Relaxed structures: CoAg2Cu

The amount of Cd in CoAg2Cu was varied, by putting it in place of one Cu atom (next to 3 Ag, 3 Co and 6 Cu) in cells of 48 and 24 atoms. In each cell the atoms and the lattice relaxed.

CoAg2Cu (P3m1), spin-polarized, relaxed in PBEsol:
{"group": "P3m1", "cell": {"a": 2.709, "c": 26.3}, "sites": [["Ag", "1a", 0, 0, 0.3152], ["Ag", "1a", 0, 0, 0.5018], ["Ag", "1a", 0, 0, 0.6883], ["Ag", "1b", "1/3", "2/3", 0.0739], ["Ag", "1b", "1/3", "2/3", 0.4087], ["Ag", "1c", "2/3", "1/3", 0.595], ["Co", "1a", 0, 0, 0.1581], ["Co", "1a", 0, 0, 0.9885], ["Co", "1c", "2/3", "1/3", 0.9207], ["Cu", "1a", 0, 0, 0.8464], ["Cu", "1b", "1/3", "2/3", 0.7723], ["Cu", "1c", "2/3", "1/3", 0.2311]]}

Cd substituting for Cu (next to 3 Ag, 3 Co and 6 Cu) in CoAg2Cu (P3m1), 8.33% Cd, spin-polarized, relaxed in r2SCAN (doubtful: the cells may differ in a second way, such as a distortion that only some of them made, so their differences needn't come from the stated change):
{"group": "P3m1", "cell": {"a": 5.506, "c": 26.673}, "sites": [["Ag", "1a", 0, 0, 0.5974], ["Ag", "1b", "1/3", "2/3", 0.0644], ["Ag", "1b", "1/3", "2/3", 0.4125], ["Ag", "1c", "2/3", "1/3", 0.314], ["Ag", "1c", "2/3", "1/3", 0.504], ["Ag", "1c", "2/3", "1/3", 0.6903], ["Ag", "3d", 0, 0.5, 0.5975], ["Ag", "3d", 0.1665, 0.333, 0.6906], ["Ag", "3d", 0.1665, 0.3331, 0.5045], ["Ag", "3d", 0.1679, 0.3358, 0.3189], ["Ag", "3d", 0.3336, 0.1668, 0.0723], ["Ag", "3d", 0.3339, 0.1669, 0.4109], ["Cd", "1a", 0, 0, 0.2297], ["Co", "1a", 0, 0, 0.9164], ["Co", "1c", "2/3", "1/3", 0.1574], ["Co", "1c", "2/3", "1/3", 0.9841], ["Co", "3d", 0.0126, 0.5063, 0.9204], ["Co", "3d", 0.1542, 0.3083, 0.9851], ["Co", "3d", 0.1853, 0.3706, 0.1536], ["Cu", "1b", "1/3", "2/3", 0.7726], ["Cu", "1c", "2/3", "1/3", 0.8474], ["Cu", "3d", 0.005, 0.5025, 0.2312], ["Cu", "3d", 0.1686, 0.3371, 0.8448], ["Cu", "3d", 0.337, 0.1685, 0.7735]]}

Cd substituting for Cu (next to 3 Ag, 3 Co and 6 Cu) in CoAg2Cu (P3m1), 8.33% Cd, spin-polarized, relaxed in PBEsol (doubtful: the cells may differ in a second way, such as a distortion that only some of them made, so their differences needn't come from the stated change):
{"group": "P3m1", "cell": {"a": 5.437, "c": 26.435}, "sites": [["Ag", "1a", 0, 0, 0.5965], ["Ag", "1b", "1/3", "2/3", 0.0664], ["Ag", "1b", "1/3", "2/3", 0.4116], ["Ag", "1c", "2/3", "1/3", 0.3145], ["Ag", "1c", "2/3", "1/3", 0.5034], ["Ag", "1c", "2/3", "1/3", 0.6895], ["Ag", "3d", 0.1666, 0.3331, 0.5037], ["Ag", "3d", 0.1666, 0.3332, 0.6894], ["Ag", "3d", 0.1677, 0.3355, 0.3184], ["Ag", "3d", 0.3333, 0.1667, 0.0737], ["Ag", "3d", 0.3338, 0.1669, 0.4103], ["Ag", "3d", 0.5, 0.0001, 0.5966], ["Cd", "1a", 0, 0, 0.2291], ["Co", "1a", 0, 0, 0.9178], ["Co", "1c", "2/3", "1/3", 0.158], ["Co", "1c", "2/3", "1/3", 0.9874], ["Co", "3d", 0.0021, 0.501, 0.9201], ["Co", "3d", 0.1582, 0.3164, 0.9866], ["Co", "3d", 0.1857, 0.3715, 0.1542], ["Cu", "1b", "1/3", "2/3", 0.7722], ["Cu", "1c", "2/3", "1/3", 0.8463], ["Cu", "3d", 0.0031, 0.5016, 0.2312], ["Cu", "3d", 0.168, 0.3361, 0.8456], ["Cu", "3d", 0.334, 0.167, 0.7727]]}

Cd substituting for Cu (next to 3 Ag, 3 Co and 6 Cu) in CoAg2Cu (P3m1), 16.7% Cd, spin-polarized, relaxed in r2SCAN:
24
Lattice="2.7638 0 0 -1.3819 2.3935 0 0 0 53.5492" pbc="T T T"
Ag 0 1.596 1.638
Co 0 0 3.869
Cd 1.382 0.798 6.194
Ag 0 0 8.785
Ag 0 1.596 11.254
Ag 0 0 13.727
Ag 1.382 0.798 16.201
Ag 0 0 18.678
Cu 0 1.596 20.886
Cu 0 0 22.803
Co 1.382 0.798 24.759
Co 0 0 26.484
Ag 0 1.596 28.769
Co 0 0 31.018
Cu 1.382 0.798 32.968
Ag 0 0 35.191
Ag 0 1.596 37.674
Ag 0 0 40.148
Ag 1.382 0.798 42.619
Ag 0 0 45.096
Cu 0 1.596 47.304
Cu 0 0 49.221
Co 1.382 0.798 51.175
Co 0 0 52.904

Cd substituting for Cu (next to 3 Ag, 3 Co and 6 Cu) in CoAg2Cu (P3m1), 16.7% Cd, spin-polarized, relaxed in PBEsol:
24
Lattice="2.7319 0 0 -1.3659 2.3659 0 0 0 52.8888" pbc="T T T"
Ag 0 1.577 1.676
Co 0 0 3.858
Cd 1.366 0.789 6.099
Ag 0 0 8.654
Ag 0 1.577 11.09
Ag 0 0 13.527
Ag 1.366 0.789 15.963
Ag 0 0 18.402
Cu 0 1.577 20.594
Cu 0 0 22.522
Co 1.366 0.789 24.46
Co 0 0 26.223
Ag 0 1.577 28.457
Co 0 0 30.657
Cu 1.366 0.789 32.559
Ag 0 0 34.757
Ag 0 1.577 37.199
Ag 0 0 39.633
Ag 1.366 0.789 42.066
Ag 0 0 44.505
Cu 0 1.577 46.696
Cu 0 0 48.624
Co 1.366 0.789 50.563
Co 0 0 52.327
